Relaxed structures: Zn2SiO4

In Zn2SiO4, every Si atom was replaced by Ge or Sn. Each began in the structure of Zn2SiO4, and the atoms and the lattice relaxed within its symmetry.

Zn2GeO4 (Imma), relaxed in r2SCAN:
{"group": "Imma", "cell": {"a": 5.863, "b": 11.83, "c": 8.496}, "sites": [["Ge", "8h", 0, 0.1177, 0.619], ["O", "4e", 0, 0.25, 0.2187], ["O", "4e", 0, 0.25, 0.7283], ["O", "8h", 0, 0.0018, 0.7489], ["O", "16j", 0.2487, 0.1233, 0.5033], ["Zn", "4a", 0, 0, 0], ["Zn", "4e", 0, 0.25, 0.9761], ["Zn", "8g", 0.25, 0.1296, 0.25]]}

Zn2GeO4 (Imma), relaxed in PBEsol:
{"group": "Imma", "cell": {"a": 5.865, "b": 11.836, "c": 8.503}, "sites": [["Ge", "8h", 0, 0.1173, 0.8812], ["O", "4e", 0, 0.25, 0.2822], ["O", "4e", 0, 0.25, 0.7706], ["O", "8h", 0, 0.0009, 0.7503], ["O", "16j", 0.2498, 0.1234, 0.9976], ["Zn", "4b", 0, 0, 0.5], ["Zn", "4e", 0, 0.25, 0.5243], ["Zn", "8g", 0.25, 0.1297, 0.25]]}

Zn2SnO4 (Imma), relaxed in r2SCAN:
{"group": "Imma", "cell": {"a": 6.09, "b": 12.399, "c": 8.644}, "sites": [["O", "4e", 0, 0.25, 0.2714], ["O", "4e", 0, 0.25, 0.7531], ["O", "8h", 0, 0.0129, 0.2566], ["O", "16j", 0.2333, 0.1236, 0.4968], ["Sn", "8h", 0, 0.1141, 0.8777], ["Zn", "4b", 0, 0, 0.5], ["Zn", "4e", 0, 0.25, 0.5097], ["Zn", "8g", 0.25, 0.1343, 0.25]]}

Zn2SnO4 (Imma), relaxed in PBEsol:
{"group": "Imma", "cell": {"a": 6.087, "b": 12.39, "c": 8.647}, "sites": [["O", "4e", 0, 0.25, 0.2277], ["O", "4e", 0, 0.25, 0.7479], ["O", "8h", 0, 0.0137, 0.2428], ["O", "16j", 0.2322, 0.1237, 0.0042], ["Sn", "8h", 0, 0.1137, 0.622], ["Zn", "4a", 0, 0, 0], ["Zn", "4e", 0, 0.25, 0.9898], ["Zn", "8g", 0.25, 0.1343, 0.25]]}

Zn2GeO4 (Imma), held on the lattice of Zn2SiO4, relaxed in r2SCAN:
{"group": "Imma", "cell": {"a": 5.736, "b": 11.498, "c": 8.389}, "sites": [["Ge", "8h", 0, 0.1175, 0.6198], ["O", "4e", 0, 0.25, 0.2214], ["O", "4e", 0, 0.25, 0.7325], ["O", "8h", 0, 0.0012, 0.7517], ["O", "16j", 0.2485, 0.1236, 0.5019], ["Zn", "4a", 0, 0, 0], ["Zn", "4e", 0, 0.25, 0.9772], ["Zn", "8g", 0.25, 0.1293, 0.25]]}

Zn2GeO4 (Imma), held on the lattice of Zn2SiO4, relaxed in PBEsol:
{"group": "Imma", "cell": {"a": 5.74, "b": 11.504, "c": 8.388}, "sites": [["Ge", "8h", 0, 0.1171, 0.6196], ["O", "4e", 0, 0.25, 0.2206], ["O", "4e", 0, 0.25, 0.7336], ["O", "8h", 0, 0.0005, 0.7525], ["O", "16j", 0.2494, 0.1238, 0.5009], ["Zn", "4a", 0, 0, 0], ["Zn", "4e", 0, 0.25, 0.9767], ["Zn", "8g", 0.25, 0.1295, 0.25]]}
